Crystal record: ScTiIrNi (F-43m)

The starting structure is a calculated one from the Alexandria database (agm001292486).

r2SCAN: meta-GGA DFT (our DFT code), gave the structure
HSE06: hybrid DFT (our DFT code), at the r2SCAN geometry
PBEsol: plane-wave DFT (our DFT code), relaxed for itself
HISS+SOC: hybrid DFT (our DFT code), at the r2SCAN geometry

Computing times, on virtual CPUs of a shared AMD EPYC server
Method | k-points | One run
r2SCAN (our DFT code) | 10×10×10 | 28 s on 1 CPU
r2SCAN (VASP) | 10×10×10 | not given
PBEsol (our DFT code) | 10×10×10 | 22 s on 1 CPU
rMS-RPBEl (VASP) | 10×10×10 | not given
r2SCAN+rVV10 (our DFT code) | 10×10×10 | 18 s on 1 CPU
HSE06 (our DFT code) | 10×10×10 | 44 s on 6 CPUs
HISS+SOC (our DFT code) | 10×10×10 | 2 min on 16 CPUs
PBEsol+DMFT (w2dynamics) | 10×10×10 | not given
One run is the wall time to compute the 4-atom cell from scratch, at fixed geometry with those k-points, plus any analysis of its bands, orbitals and charges, which differs between methods. DMFT's k-points and times are for primitive cells, which can have fewer atoms, and one run covers its bands and all the iterations of its loop.

The properties listed below are for a state with no moment on Ni. The Fermi velocity is from interpolated bands, which at times puts it 10 to 20% too low. HSE06 tends to make a metal's bands too wide and its moments too large, so a GGA is often nearer to measurement. HISS+SOC tends to make a metal's bands too wide and its moments too large, so a GGA is often nearer to measurement. HISS is a doubly range-separated hybrid on PBE, with exact exchange only at middle range. The density of states is a broadened average over interpolated bands, and can be 20% or more from the value at the Fermi level itself.

data_ScTiIrNi
_symmetry_space_group_name_H-M 'F-43m'
_symmetry_Int_Tables_number 216
_cell_length_a 6.235
_cell_length_b 6.235
_cell_length_c 6.235
_cell_angle_alpha 90
_cell_angle_beta 90
_cell_angle_gamma 90
loop_
_atom_site_label
_atom_site_fract_x
_atom_site_fract_y
_atom_site_fract_z
Sc1 0 0 0
Ti1 0 0 0.5
Ni1 0.25 0.25 0.25
Ir1 0.25 0.25 0.75

Formation energy (eV/atom): r2SCAN gives −0.727, PBEsol gives −0.678
Volume per atom (Å³): r2SCAN gives 15.15, PBEsol gives 14.83
Bulk modulus (GPa): PBEsol gives 176
Density of states at E_F (states/eV per atom): r2SCAN gives 0.80, HSE06 gives 0.55, PBEsol gives 0.87, HISS+SOC gives 0.46
Shear modulus (GPa): PBEsol gives 44
Debye temperature from elasticity (K): PBEsol gives 293
Highest phonon at Γ (cm⁻¹): PBEsol gives 283
Mean Fermi velocity (10⁵ m/s): r2SCAN gives 3.4, HSE06 gives 4.7, PBEsol gives 3.4, HISS+SOC gives 4.8

It has no band gap in r2SCAN, and the states at the Fermi level are mainly Ti d and Ni d. It has none in HSE06 or HISS+SOC either. Dynamical mean-field theory (PBEsol+DMFT in w2dynamics; U = 8.5 eV and J = 0.93 eV on Ni d; U = 3.7 eV and J = 0.57 eV on Ti d) describes the paramagnet at 600 K. Such results depend on U and J. The paramagnet is a Fermi liquid. It has a mass enhancement of 1.2 and no large unscreened d moment.

At 0 K, PBEsol finds no imaginary vibration at the zone centre.